Cubic TaSi3C4 from first principles

TaSi3C4 was modelled from SiC (P3m1) by relaxing it anew from the zinc blende structure, then replacing 25% of the Si by Ta in an ordered pattern.

We optimised the atoms and lattice with plane-wave PBE in GPAW, keeping the symmetry. For comparison we relaxed it with the machine-learned potential MACE-MPA-0.

Computing times, on virtual CPUs of a shared server
Method | k-points | One run
PBE (GPAW) | 8×8×8 | 74 s on 2 CPUs
MACE-MPA-0 | n/a | under 1 s on 1 CPU
One run is the wall time to compute the 8-atom cell from scratch, at fixed geometry with those k-points, plus any analysis of its bands, orbitals and charges, which differs between methods.

The density of states is a broadened average over interpolated bands, and can be 20% or more from the value at the Fermi level itself. The orbitals' densities at the program's own Fermi level add up to more than the PBE density of states. Two such values in three are over 10% too low, and some by half. The formation energy's elemental references include diamond-cubic C.

data_TaSi3C4
_symmetry_space_group_name_H-M 'P-43m'
_symmetry_Int_Tables_number 215
_cell_length_a 4.526
_cell_length_b 4.526
_cell_length_c 4.526
_cell_angle_alpha 90
_cell_angle_beta 90
_cell_angle_gamma 90
loop_
_atom_site_label
_atom_site_fract_x
_atom_site_fract_y
_atom_site_fract_z
C1 0.2629 0.2629 0.7371
Ta1 0 0 0
Si1 0 0.5 0.5

At 0 K, MACE-MPA-0 finds no imaginary vibration in a supercell of 64 atoms. In PBE it is unstable against its elements.

Property | Method and value
Formation energy (eV/atom) | PBE gives 0.102, MACE-MPA-0 gives 0.025
Volume per atom (Å³) | PBE gives 11.59, MACE-MPA-0 gives 11.44
Bulk modulus (GPa) | MACE-MPA-0 gives 152
Density of states within 0.4 eV of E_F (states/eV per atom) | PBE gives 0.39

It has no band gap in PBE, and the states at the Fermi level are mainly Ta d.